Relaxed structures: Sn2GeSi

Films of Sn2GeSi were cut with (010) or (100) faces. Hydrogen caps every broken bond. Indices refer to the conventional cell of the ordered crystal (Ama2). The in-plane lattice was held at the bulk's, and all atoms relaxed.

Sn2GeSi (Ama2), relaxed in PBEsol:
{"group": "Ama2", "cell": {"a": 4.259, "b": 12.126, "c": 8.601}, "sites": [["Ge", "4b", 0.25, 0.1808, 0.5772], ["Si", "4b", 0.25, 0.0553, 0.8027], ["Sn", "4b", 0.25, 0.0695, 0.3207], ["Sn", "4b", 0.25, 0.1907, 0.0495]]}

The (010) surface of Sn2GeSi (Ama2), 12.1 Å film, hydrogen-capped, relaxed in r2SCAN:
24
Lattice="8.6258 0 0 0 4.2749 0 0 0 25.7462" pbc="T T F"
H 4.318 2.399 6.591
H 4.318 4.013 6.591
H 7.546 2.282 6.838
H 7.546 4.13 6.838
Sn 4.062 1.069 7.628
Ge 7.76 1.069 7.741
Sn 1.524 1.069 8.813
Si 6 1.069 9.393
Sn 1.536 3.206 10.547
Si 6.019 3.206 10.662
Ge 8.009 3.206 12.049
Sn 3.837 3.206 12.151
Sn 8.15 1.069 13.595
Ge 3.696 1.069 13.698
Si 1.706 1.069 15.084
Sn 5.849 1.069 15.199
Si 1.687 3.206 16.353
Sn 5.837 3.206 16.933
Ge 3.448 3.206 18.006
Sn 8.375 3.206 18.118
H 3.233 0.145 18.908
H 3.233 1.993 18.908
H 0.005 0.262 19.155
H 0.005 1.876 19.155

The (010) surface of Sn2GeSi (Ama2), 12.1 Å film, hydrogen-capped, relaxed in PBEsol:
24
Lattice="8.6014 0 0 0 4.2586 0 0 0 25.7462" pbc="T T F"
H 4.311 2.431 6.631
H 4.311 3.956 6.631
H 7.516 2.304 6.855
H 7.516 4.084 6.855
Sn 4.059 1.065 7.651
Ge 7.732 1.065 7.754
Sn 1.521 1.065 8.819
Si 5.984 1.065 9.418
Sn 1.532 3.194 10.558
Si 6.001 3.194 10.666
Sn 3.83 3.194 12.148
Ge 7.985 3.194 12.053
Sn 8.131 1.065 13.598
Ge 3.684 1.065 13.693
Si 1.7 1.065 15.08
Sn 5.833 1.065 15.188
Si 1.683 3.194 16.328
Sn 5.821 3.194 16.927
Ge 3.431 3.194 17.992
Sn 8.36 3.194 18.095
H 3.215 0.174 18.891
H 3.215 1.955 18.891
H 0.01 0.302 19.116
H 0.01 1.827 19.116

The (100) surface of Sn2GeSi (Ama2), 8.5 Å film, hydrogen-capped, relaxed in r2SCAN:
24
Lattice="7.4555 -0.0006 0 -2.4649 7.0362 0 0 0 22.2012" pbc="T T F"
H 3.235 4.857 6.217
H 0.153 5.1 6.565
H 4.399 0.955 6.726
H 0.859 1.448 7.023
Sn 4.032 4.308 7.642
Sn -0.846 5.371 7.948
Ge 3.874 1.713 7.961
Si 1.586 0.957 8.237
Sn 2.752 5.226 9.947
Sn 5.326 0.982 10.041
Ge 0.32 4.26 10.041
Si 0.418 1.805 10.125
Si 1.565 0.991 12.076
Ge 3.915 1.71 12.161
Sn -0.834 5.352 12.16
Sn 4.023 4.325 12.254
Si 0.379 1.813 13.964
Ge 0.336 4.222 14.24
Sn 5.349 0.977 14.253
Sn 2.733 5.229 14.559
H 1.082 1.29 15.178
H -0.553 4.468 15.476
H 4.763 1.83 15.636
H 3.514 4.659 15.984

The (100) surface of Sn2GeSi (Ama2), 8.5 Å film, hydrogen-capped, relaxed in PBEsol:
24
Lattice="7.4336 0 0 -2.4571 7.0157 0 0 0 22.2012" pbc="T T F"
H 3.215 4.857 6.227
H 0.164 5.086 6.573
H 4.392 0.939 6.722
H 0.85 1.443 7.022
Sn 4.021 4.298 7.652
Ge 3.866 1.707 7.968
Sn -0.843 5.356 7.961
Si 1.583 0.951 8.249
Sn 2.746 5.211 9.95
Sn 5.314 0.98 10.044
Ge 0.318 4.246 10.047
Si 0.414 1.797 10.13
Si 1.559 0.985 12.071
Ge 3.902 1.704 12.154
Sn -0.831 5.339 12.157
Sn 4.01 4.314 12.251
Si 0.374 1.808 13.953
Sn 5.333 0.975 14.241
Ge 0.333 4.213 14.233
Sn 2.728 5.216 14.549
H 1.081 1.279 15.179
H -0.565 4.456 15.479
H 4.746 1.836 15.628
H 3.522 4.64 15.975
